Computed properties of Ba8Sb3P (Amm2)

Ba8Sb3P was built from Ba2Sb (I4/mmm) by replacing 25% of the Sb by P in an ordered pattern.

We optimised the atoms and lattice with plane-wave r2SCAN in our DFT code, keeping the symmetry. For comparison we relaxed it with the hybrid HSE06 (our DFT code) and PBEsol (our DFT code).

Computing times, on virtual CPUs of a shared AMD EPYC server
Method | k-points | One run
r2SCAN (our DFT code) | 4×4×4 | 2.2 min on 1 CPU
PBEsol (our DFT code) | 4×4×4 | 68 s on 1 CPU
TM (VASP) | 4×4×4 | not given
r2SCAN+SOC (our DFT code) | 4×4×4 | 84 s on 4 CPUs
HSE06 (our DFT code) | 4×4×4 | 88 s on 6 CPUs
One run is the wall time to compute the 12-atom cell from scratch, at fixed geometry with those k-points, plus any analysis of its bands, orbitals and charges, which differs between methods.

The formation energy's elemental references include orthorhombic P. HSE06 tends to make a metal's bands too wide and its moments too large, so a GGA is often nearer to measurement. The density of states is a broadened average over interpolated bands, and can be 20% or more from the value at the Fermi level itself.

{"space_group": "Amm2 (No. 38)", "abc_angstrom": [7.319, 7.311, 18.686], "angles": [90, 90, 90], "sites": [["P", "2a", 0, 0, 0.628], ["Sb", "2b", 0.5, 0, 0.1358], ["Sb", "2b", 0.5, 0, 0.8666], ["Sb", "2a", 0, 0, 0.365], ["Ba", "8f", 0.2443, 0.2525, 0.0034], ["Ba", "2a", 0, 0, 0.8097], ["Ba", "2b", 0.5, 0, 0.3226], ["Ba", "2b", 0.5, 0, 0.6795], ["Ba", "2a", 0, 0, 0.1794]]}

At 0 K, r2SCAN finds a vibration that is very soft or unstable.

Method | Formation energy (eV/atom) | Volume per atom (Å³) | Density of states within 0.4 eV of E_F (states/eV per atom)
r2SCAN | −1.043 | 41.66 | 0.50
HSE06 | −0.963 | 41.62 | 0.40
PBEsol | −0.870 | 39.16 | 0.66

It has no band gap in r2SCAN, and the states at the Fermi level are mainly Ba d and Ba s. It has none in HSE06 either. With 6×6×6 k-points in place of 4×4×4, r2SCAN gives a density of states within 0.4 eV of E_F of 0.58 states/eV per atom.